Relaxed structures: Hf2TiSnTe6S2

In Hf2TiSnTe6S2, every Ti atom was replaced by Zr or Mo. Each began in the structure of Hf2TiSnTe6S2, and the atoms and the lattice relaxed within its symmetry.

Hf2TiSnTe6S2 (P2/m), relaxed in r2SCAN+rVV10 (VASP):
{"group": "P2/m", "cell": {"a": 9.304, "b": 3.839, "c": 9.816, "beta": 90.04}, "sites": [["Hf", "2m", 0.2531, 0, 0.2127], ["S", "2m", 0.3267, 0, 0.9734], ["Sn", "1f", 0, 0.5, 0.5], ["Te", "2m", 0.2312, 0, 0.5163], ["Te", "2n", 0.0271, 0.5, 0.1908], ["Te", "2n", 0.4737, 0.5, 0.2797], ["Ti", "1e", 0.5, 0.5, 0]]}

Hf2ZrSnTe6S2 (P2/m), relaxed in rev-vdW-DF2 (VASP):
{"group": "P2/m", "cell": {"a": 9.514, "b": 3.845, "c": 9.688, "beta": 91.99}, "sites": [["Hf", "2m", 0.2543, 0, 0.2178], ["S", "2m", 0.3165, 0, 0.9706], ["Sn", "1f", 0, 0.5, 0.5], ["Te", "2m", 0.2314, 0, 0.5241], ["Te", "2n", 0.0324, 0.5, 0.1857], ["Te", "2n", 0.4718, 0.5, 0.2956], ["Zr", "1e", 0.5, 0.5, 0]]}

Hf2MoSnTe6S2 (P2/m), spin-polarized, relaxed in rev-vdW-DF2 (VASP):
{"group": "P2/m", "cell": {"a": 9.331, "b": 3.825, "c": 9.473, "beta": 90.27}, "sites": [["Hf", "2m", 0.2657, 0, 0.7962], ["Mo", "1e", 0.5, 0.5, 0], ["S", "2m", 0.3306, 0, 0.0443], ["Sn", "1f", 0, 0.5, 0.5], ["Te", "2m", 0.2355, 0, 0.4792], ["Te", "2n", 0.036, 0.5, 0.8172], ["Te", "2n", 0.4761, 0.5, 0.7079]]}

Hf2ZrSnTe6S2 (P2/m), held on the lattice of Hf2TiSnTe6S2, relaxed in r2SCAN+rVV10 (VASP):
{"group": "P2/m", "cell": {"a": 9.264, "b": 3.839, "c": 9.859, "beta": 90.01}, "sites": [["Hf", "2m", 0.2502, 0, 0.7786], ["S", "2m", 0.3129, 0, 0.0221], ["Sn", "1f", 0, 0.5, 0.5], ["Te", "2m", 0.2299, 0, 0.4791], ["Te", "2n", 0.0252, 0.5, 0.8072], ["Te", "2n", 0.473, 0.5, 0.7108], ["Zr", "1e", 0.5, 0.5, 0]]}

Hf2ZrSnTe6S2 (P2/m), held on the lattice of Hf2TiSnTe6S2, relaxed in rev-vdW-DF2 (VASP):
{"group": "P2/m", "cell": {"a": 9.314, "b": 3.801, "c": 9.739, "beta": 90.45}, "sites": [["Hf", "2m", 0.2513, 0, 0.2178], ["S", "2m", 0.3125, 0, 0.9709], ["Sn", "1f", 0, 0.5, 0.5], ["Te", "2m", 0.2353, 0, 0.5219], ["Te", "2n", 0.0246, 0.5, 0.1866], ["Te", "2n", 0.4736, 0.5, 0.2932], ["Zr", "1e", 0.5, 0.5, 0]]}
